Relaxed structures: ZrMn2Pd9

In ZrMn2Pd9, one Pd atom in 18 (site 4 of 4) was replaced by Zn, Ag or Cd. All runs used one cell of 24 atoms, in which the atoms and the lattice relaxed.

Zn substituting for Pd (site 4 of 4) in ZrMn2Pd9 (P4/mmm), 1 in 18, spin-polarized, relaxed in PBEsol:
24
Lattice="-3.8372 3.9261 0 -3.8372 -3.9261 0 0 3.9261 11.7462" pbc="T T T"
Pd -5.666 -1.963 0.039
Pd -2.008 -1.963 0.039
Pd -5.756 0 2.004
Pd -1.919 0 2.004
Pd -3.837 1.963 1.998
Zn -3.837 -1.963 2.099
Pd -5.809 1.963 3.907
Pd -1.865 1.963 3.907
Mn -3.837 0.043 4.024
Mn -3.837 3.884 4.024
Pd -5.756 0 5.861
Pd -1.919 0 5.861
Pd -3.837 1.963 5.853
Pd 0 1.963 5.873
Mn -3.837 0.007 7.747
Mn -3.837 3.919 7.747
Pd -5.754 1.963 7.807
Pd -1.92 1.963 7.807
Pd -3.837 1.963 9.744
Pd -5.756 3.926 9.739
Pd -1.919 3.926 9.739
Pd -3.837 5.889 9.752
Zr -3.837 4.005 11.69
Zr -3.837 7.773 11.69

Ag substituting for Pd (site 4 of 4) in ZrMn2Pd9 (P4/mmm), 1 in 18, spin-polarized, relaxed in PBEsol:
24
Lattice="-3.8871 3.9162 0 -3.8871 -3.9162 0 0 3.9162 11.7107" pbc="T T T"
Pd -5.831 0 1.996
Pd -1.944 0 1.996
Pd -3.887 1.958 1.983
Ag -3.887 -1.958 2.056
Pd -5.811 1.958 3.935
Pd -1.963 1.958 3.935
Mn -3.887 0.035 4.016
Mn -3.887 3.881 4.016
Pd -3.887 -1.958 5.844
Pd -3.887 1.958 5.881
Pd -5.831 3.916 5.862
Pd -1.944 3.916 5.862
Mn -3.887 0.001 7.731
Mn -3.887 3.916 7.731
Pd -5.837 1.958 7.785
Pd -1.937 1.958 7.785
Pd -3.887 1.958 9.703
Pd -5.831 3.916 9.699
Pd -1.944 3.916 9.699
Pd -3.887 5.874 9.702
Pd -5.797 1.958 11.703
Pd -1.977 1.958 11.703
Zr -3.887 3.968 11.664
Zr -3.887 7.78 11.664

Cd substituting for Pd (site 4 of 4) in ZrMn2Pd9 (P4/mmm), 1 in 18, spin-polarized, relaxed in PBEsol:
24
Lattice="-3.8671 3.935 0 -3.8671 -3.935 0 0 3.935 11.7971" pbc="T T T"
Pd -5.801 0 2.004
Pd -1.934 0 2.004
Pd -3.867 1.967 1.981
Cd -3.867 -1.967 2.11
Pd -5.778 1.967 3.971
Pd -1.956 1.967 3.971
Mn -3.867 0.065 4.087
Mn -3.867 3.87 4.087
Pd -3.867 -1.967 5.882
Pd -3.867 1.967 5.938
Pd -5.801 3.935 5.912
Pd -1.934 3.935 5.912
Mn -3.867 0.002 7.783
Pd -5.812 1.967 7.842
Pd -1.922 1.967 7.842
Mn -3.867 3.933 7.783
Pd -3.867 1.967 9.77
Pd -5.801 3.935 9.764
Pd -1.934 3.935 9.764
Pd -3.867 5.902 9.772
Zr -3.867 4.025 11.706
Zr -3.867 7.78 11.706
Pd -5.738 1.967 11.784
Pd -1.996 1.967 11.784
